Relaxed structures: Sr2H3B5O11

One point defect at a time was put into Sr2H3B5O11: H vacancy (1-fold site); B vacancy (site 3 of 3); O vacancy (site 6 of 6). The perfect cell has 42 atoms. Its lattice was held, and the atoms relaxed.

A neutral H vacancy (1-fold site) in Sr2H3B5O11 (C2), 42-atom cell, spin-polarized, relaxed in HSE06:
41
Lattice="1.2117 -4.0023 5.0732 1.2117 4.0023 5.0732 -10.2478 0 -0.0337" pbc="T T T"
Sr -2.452 0.042 0.379
O -8.181 -0.104 2.034
O -0.215 0.596 2.267
B -7.057 -0.965 2.476
B -9.437 -0.252 2.529
B -4.648 -0.283 2.457
O -3.626 0.572 2.753
O -5.92 -0.083 2.903
O 0.474 -1.272 3.419
H -2.963 -2.464 3.627
B -8.77 -2.281 3.732
O -7.432 -1.706 3.669
B -3.647 1.709 3.743
O -2.316 2.296 3.686
O -2.787 -2.22 4.54
Sr -1.513 -0.078 4.574
O -7.907 1.797 4.755
O -9.008 -2.902 5.017
O -3.884 1.093 5.03
H -4.076 -2.237 5.195
H 0.947 1.78 5.319
Sr -6.328 -0.018 5.443
O -5.033 -2.263 5.628
O -0.006 1.764 5.711
B 1.006 -2.29 6.342
B -4.123 1.702 6.32
O -0.331 -1.71 6.39
O -5.449 2.29 6.37
H -4.934 -2.569 6.539
H 0.08 1.429 6.613
O -8.235 -1.279 6.651
O -3.104 2.697 6.685
O -1.858 -0.102 7.136
O -4.145 0.568 7.308
B 1.684 -0.267 7.54
B -0.724 -0.969 7.57
B -3.122 -0.281 7.605
O -7.546 0.585 7.814
O 0.408 -0.079 7.992
O -3.453 -1.301 8.457
Sr -5.414 -0.057 9.628

A neutral H vacancy (1-fold site) in Sr2H3B5O11 (C2), 42-atom cell, spin-polarized, relaxed in r2SCAN:
41
Lattice="1.2001 -4.0098 5.0511 1.2001 4.0098 5.0511 -10.2343 0 -0.0132" pbc="T T T"
Sr -2.441 0.033 0.387
O -8.183 -0.089 2.05
O -0.24 0.599 2.269
B -7.054 -0.956 2.484
B -9.443 -0.251 2.542
B -4.636 -0.284 2.456
O -3.611 0.576 2.737
O -5.908 -0.077 2.909
O 0.457 -1.285 3.401
H -2.982 -2.47 3.597
B -8.764 -2.287 3.734
O -7.426 -1.702 3.679
B -3.648 1.711 3.735
O -2.318 2.31 3.685
O -2.799 -2.227 4.513
Sr -1.52 -0.075 4.557
O -7.911 1.789 4.743
O -9.01 -2.92 5.015
O -3.893 1.085 5.017
H -4.066 -2.248 5.171
H 0.951 1.779 5.295
Sr -6.321 -0.029 5.444
O -5.032 -2.276 5.621
O -0.011 1.766 5.697
B 0.985 -2.295 6.314
B -4.137 1.706 6.303
O -5.463 2.308 6.347
O -0.352 -1.702 6.356
H -4.921 -2.572 6.536
O -8.233 -1.292 6.643
H 0.08 1.435 6.604
O -3.108 2.693 6.667
O -1.881 -0.09 7.113
O -4.176 0.573 7.298
B -0.74 -0.962 7.542
B 1.675 -0.268 7.504
B -3.147 -0.281 7.583
O -7.536 0.589 7.784
O 0.399 -0.071 7.961
O -3.476 -1.313 8.426
Sr -5.427 -0.058 9.603

A neutral B vacancy (site 3 of 3) in Sr2H3B5O11 (C2), 42-atom cell, spin-polarized, relaxed in HSE06:
41
Lattice="1.2117 -4.0023 5.0732 1.2117 4.0023 5.0732 -10.2478 0 -0.0337" pbc="T T T"
Sr -2.573 0.09 0.522
O -4.814 -1.089 1.798
O -8.21 -0.147 1.987
O -0.218 0.61 2.288
B -7.133 -1.092 2.365
B -9.467 -0.279 2.507
O -5.823 -0.345 2.53
O -3.29 0.743 2.879
O 0.451 -1.296 3.397
H -8.144 1.495 3.53
O -4.608 2.737 3.479
H -2.935 -2.376 3.645
B -8.785 -2.287 3.748
O -7.452 -1.693 3.65
O -2.234 2.406 3.758
B -3.564 1.799 3.858
O -7.902 1.668 4.444
O -2.754 -2.177 4.567
Sr -1.473 -0.066 4.634
O -9.025 -2.87 5.045
O -3.762 1.183 5.142
H -4.107 -2.274 5.186
H 1.02 1.799 5.203
Sr -6.33 -0.125 5.296
O -5.04 -2.366 5.623
O 0.102 1.844 5.682
O -5.663 2.05 6.32
H -4.876 -2.854 6.45
B 1.002 -2.267 6.369
O -0.324 -1.66 6.438
B -4.268 1.68 6.387
H 0.258 1.529 6.583
O -8.223 -1.274 6.685
O -1.853 -0.041 7.187
O -4.171 0.546 7.363
B -0.689 -0.874 7.6
B 1.701 -0.249 7.567
B -3.112 -0.253 7.668
O -7.517 0.561 7.871
O 0.429 0.005 7.989
Sr -5.488 -0.152 9.582

A neutral B vacancy (site 3 of 3) in Sr2H3B5O11 (C2), 42-atom cell, spin-polarized, relaxed in PBEsol:
41
Lattice="1.2114 -3.9908 5.051 1.2114 3.9908 5.051 -10.2166 0 -0.0404" pbc="T T T"
Sr -2.543 0.068 0.573
O -4.79 -1.048 1.77
O -8.197 -0.096 1.99
O -0.264 0.611 2.287
B -7.116 -1.047 2.361
B -9.464 -0.268 2.499
O -5.805 -0.288 2.522
O -3.245 0.715 2.87
O 0.429 -1.302 3.384
O -4.621 2.701 3.441
H -8.106 1.452 3.504
H -2.892 -2.448 3.622
O -7.424 -1.659 3.649
B -8.754 -2.278 3.725
O -2.224 2.391 3.73
B -3.567 1.758 3.817
O -7.883 1.658 4.433
O -2.741 -2.211 4.558
Sr -1.482 -0.066 4.607
O -8.997 -2.887 5.015
H -4.037 -2.28 5.124
O -3.754 1.167 5.127
H 1.074 1.77 5.133
Sr -6.28 -0.133 5.3
O -5.017 -2.358 5.58
O 0.105 1.821 5.631
B 0.993 -2.259 6.336
O -5.657 2.086 6.28
H -4.846 -2.859 6.42
O -0.329 -1.627 6.379
B -4.261 1.695 6.361
H 0.264 1.491 6.543
O -8.183 -1.282 6.648
O -1.854 -0.005 7.163
O -4.185 0.568 7.354
B 1.712 -0.245 7.532
B -0.687 -0.851 7.552
B -3.121 -0.247 7.637
O -7.459 0.565 7.814
O 0.435 0.026 7.96
Sr -5.461 -0.135 9.551

A neutral B vacancy (site 3 of 3) in Sr2H3B5O11 (C2), 42-atom cell, spin-polarized, relaxed in r2SCAN:
41
Lattice="1.2001 -4.0098 5.0511 1.2001 4.0098 5.0511 -10.2343 0 -0.0132" pbc="T T T"
Sr -2.568 0.08 0.527
O -4.788 -1.08 1.786
O -8.205 -0.126 2.012
O -0.241 0.609 2.286
B -7.124 -1.079 2.384
B -9.468 -0.278 2.52
O -5.804 -0.333 2.567
O -3.299 0.743 2.858
O 0.435 -1.313 3.373
H -8.149 1.493 3.527
O -4.621 2.739 3.47
H -2.973 -2.362 3.614
B -8.779 -2.299 3.745
O -7.446 -1.693 3.664
O -2.238 2.397 3.739
B -3.579 1.788 3.837
O -7.903 1.665 4.444
O -2.769 -2.187 4.539
Sr -1.483 -0.065 4.608
O -9.029 -2.898 5.036
O -3.773 1.179 5.13
H -4.102 -2.283 5.178
H 1.018 1.796 5.179
Sr -6.312 -0.127 5.313
O -5.038 -2.374 5.632
O 0.091 1.843 5.665
B 0.983 -2.279 6.333
O -5.669 2.084 6.303
O -0.342 -1.657 6.393
B -4.275 1.696 6.37
H -4.859 -2.86 6.461
H 0.256 1.541 6.572
O -8.22 -1.291 6.668
O -1.872 -0.036 7.158
O -4.191 0.565 7.358
B 1.694 -0.258 7.527
B -0.704 -0.876 7.561
B -3.133 -0.248 7.645
O -7.507 0.561 7.831
O 0.422 -0.003 7.962
Sr -5.495 -0.148 9.567

A neutral O vacancy (site 6 of 6) in Sr2H3B5O11 (C2), 42-atom cell, relaxed in HSE06:
41
Lattice="1.2117 -4.0023 5.0732 1.2117 4.0023 5.0732 -10.2478 0 -0.0337" pbc="T T T"
Sr -2.454 0.012 0.416
O -8.235 -0.086 2.058
O -0.277 0.559 2.232
B -4.733 -0.457 2.408
B -7.108 -0.947 2.503
B -9.503 -0.29 2.504
O -3.685 0.362 2.805
O -5.964 -0.093 2.905
O 0.413 -1.33 3.367
H -8.065 1.549 3.628
O -2.314 2.222 3.612
H -2.958 -2.497 3.679
B -8.802 -2.307 3.712
O -7.488 -1.695 3.685
B -3.649 1.708 3.766
O -7.906 1.812 4.539
O -2.779 -2.274 4.596
Sr -1.538 -0.105 4.577
O -9.041 -2.93 4.995
O -3.791 1.261 5.134
H -4.098 -2.212 5.235
H 1.031 1.793 5.197
Sr -6.324 0.084 5.445
O 0.073 1.752 5.632
O -5.045 -2.194 5.674
B 0.99 -2.31 6.314
O -0.331 -1.7 6.348
O -5.472 2.31 6.411
H 0.202 1.448 6.539
B -4.074 1.901 6.454
H -4.922 -2.517 6.576
O -8.227 -1.327 6.645
O -1.814 -0.072 7.15
O -4.042 0.712 7.422
B -0.709 -0.984 7.546
B 1.697 -0.315 7.541
B -3.08 -0.229 7.629
O -7.539 0.556 7.795
O 0.431 -0.138 8.013
O -3.439 -1.32 8.398
Sr -5.414 -0.037 9.655

A neutral O vacancy (site 6 of 6) in Sr2H3B5O11 (C2), 42-atom cell, relaxed in PBEsol:
41
Lattice="1.2114 -3.9908 5.051 1.2114 3.9908 5.051 -10.2166 0 -0.0404" pbc="T T T"
Sr -2.424 -0.022 0.426
O -8.226 -0.044 2.065
O -0.322 0.561 2.242
B -4.714 -0.453 2.391
B -7.096 -0.916 2.499
B -9.501 -0.283 2.502
O -3.652 0.36 2.788
O -5.944 -0.061 2.895
O 0.39 -1.338 3.362
H -2.922 -2.541 3.639
H -8.031 1.496 3.589
O -2.309 2.236 3.616
B -8.774 -2.301 3.698
O -7.464 -1.667 3.69
B -3.643 1.695 3.748
O -7.89 1.788 4.512
O -2.769 -2.286 4.571
Sr -1.528 -0.087 4.572
O 1.199 -2.946 5.015
H -4.005 -2.228 5.143
O -3.791 1.235 5.117
H 1.128 1.773 5.101
Sr -6.271 0.059 5.44
O -5.012 -2.199 5.611
O 0.084 1.738 5.569
B 0.973 -2.302 6.293
O -0.345 -1.674 6.31
B -4.072 1.906 6.428
O -5.475 2.329 6.369
H -4.877 -2.524 6.528
H 0.217 1.43 6.491
O -8.192 -1.333 6.612
O -1.82 -0.034 7.133
O -4.071 0.718 7.405
B -0.711 -0.957 7.519
B 1.705 -0.306 7.508
B -3.094 -0.221 7.604
O -7.483 0.558 7.749
O 0.434 -0.106 7.982
O -3.452 -1.328 8.36
Sr -5.388 -0.018 9.624

A neutral O vacancy (site 6 of 6) in Sr2H3B5O11 (C2), 42-atom cell, relaxed in r2SCAN:
41
Lattice="1.2001 -4.0098 5.0511 1.2001 4.0098 5.0511 -10.2343 0 -0.0132" pbc="T T T"
Sr -2.443 -0.005 0.423
O -8.238 -0.072 2.073
O -0.3 0.563 2.238
B -4.722 -0.459 2.405
B -7.105 -0.937 2.512
B -9.508 -0.289 2.518
O -3.666 0.36 2.789
O -5.953 -0.084 2.91
O 0.398 -1.342 3.35
H -8.077 1.545 3.614
O -2.316 2.241 3.613
H -2.979 -2.503 3.655
B -8.794 -2.311 3.718
O -7.483 -1.687 3.698
B -3.649 1.718 3.762
O -7.913 1.807 4.529
O -2.793 -2.288 4.576
Sr -1.546 -0.105 4.558
O -9.04 -2.946 4.996
O -3.801 1.254 5.122
H -4.089 -2.227 5.215
H 1.041 1.786 5.159
Sr -6.311 0.074 5.447
O 0.067 1.745 5.609
O -5.047 -2.205 5.667
B 0.971 -2.314 6.29
O -0.35 -1.693 6.317
B -4.086 1.911 6.438
O -5.487 2.328 6.39
H 0.205 1.449 6.52
H -4.913 -2.521 6.574
O -8.223 -1.337 6.64
O -1.837 -0.06 7.126
O -4.073 0.714 7.411
B -0.724 -0.974 7.517
B 1.691 -0.314 7.507
B -3.105 -0.228 7.605
O -7.527 0.559 7.771
O 0.422 -0.126 7.981
O -3.461 -1.331 8.366
Sr -5.425 -0.036 9.628
